Relaxed structures: BaNiSn

Films of BaNiSn with (001) faces were cut to different thicknesses. Each has the bulk's composition, and bare surfaces. Indices refer to the conventional cell of the ordered crystal (P213). The in-plane lattice was held at the bulk's, and all atoms relaxed.

The (001) surface of BaNiSn (P213), 3.4 Å film, relaxed in r2SCAN:
6
Lattice="6.937 0 0 0 6.937 0 0 0 15.2405" pbc="T T F"
Ba 2.858 3.741 6.645
Ni 1 1.44 6.704
Sn 6.361 3.141 7.487
Sn 2.892 0.328 7.754
Ni 4.468 2.028 8.536
Ba 6.327 6.664 8.596

The (001) surface of BaNiSn (P213), 3.4 Å film, relaxed in PBEsol:
6
Lattice="6.8532 0 0 0 6.8532 0 0 0 15.2405" pbc="T T F"
Ba 2.833 3.645 6.648
Ni 0.962 1.457 6.732
Sn 2.874 0.263 7.636
Sn 6.3 3.164 7.605
Ni 4.388 1.969 8.508
Ba 6.259 6.634 8.593

The (001) surface of BaNiSn (P213), 13.7 Å film, relaxed in r2SCAN:
24
Lattice="6.937 0 0 0 6.937 0 0 0 25.5202" pbc="T T F"
Sn 5.983 3.096 6.848
Ba 2.66 3.983 6.753
Ni 1.008 1.788 7.37
Ba 6.238 6.372 8.189
Sn 2.845 0.47 8.291
Ni 4.51 2.259 8.627
Ni 2.341 5.668 9.958
Ba 0.637 2.739 10.318
Sn 4.14 4.013 10.308
Sn 0.656 6.217 11.689
Ba 4.136 0.537 11.762
Ni 5.834 4.48 12.079
Ni 1.103 1.011 13.441
Sn 6.281 2.748 13.831
Ba 2.801 4.006 13.758
Sn 2.797 0.544 15.212
Ba 6.3 6.207 15.203
Ni 4.596 2.199 15.562
Ni 2.427 5.728 16.894
Sn 4.092 3.939 17.229
Ba 0.699 2.904 17.332
Ni 5.929 5.257 18.15
Sn 0.954 6.565 18.672
Ba 4.277 0.514 18.767

The (001) surface of BaNiSn (P213), 13.7 Å film, relaxed in PBEsol (doubtful: this method may have relaxed the cell to another structure than the given one):
24
Lattice="6.8532 0 0 0 6.8532 0 0 0 25.5202" pbc="T T F"
Sn 5.835 3.185 6.642
Ba 2.51 3.93 6.992
Ni 0.593 1.788 7.813
Ba 6.091 6.218 8.317
Sn 2.754 0.673 8.371
Ni 4.778 2.144 8.579
Ni 2.338 5.614 9.902
Sn 4.082 3.879 10.245
Ba 0.6 2.715 10.502
Sn 0.678 6.108 11.689
Ba 4.079 0.464 11.782
Ni 5.725 4.402 12.065
Ni 1.128 0.975 13.455
Ba 2.775 3.891 13.739
Sn 6.175 2.682 13.832
Ba 6.253 6.141 15.018
Sn 2.771 0.452 15.276
Ni 4.515 2.187 15.618
Ni 2.075 5.57 16.941
Sn 4.1 4.099 17.149
Ba 0.763 2.791 17.203
Ni 6.26 5.215 17.707
Ba 4.343 0.504 18.528
Sn 1.018 6.612 18.878
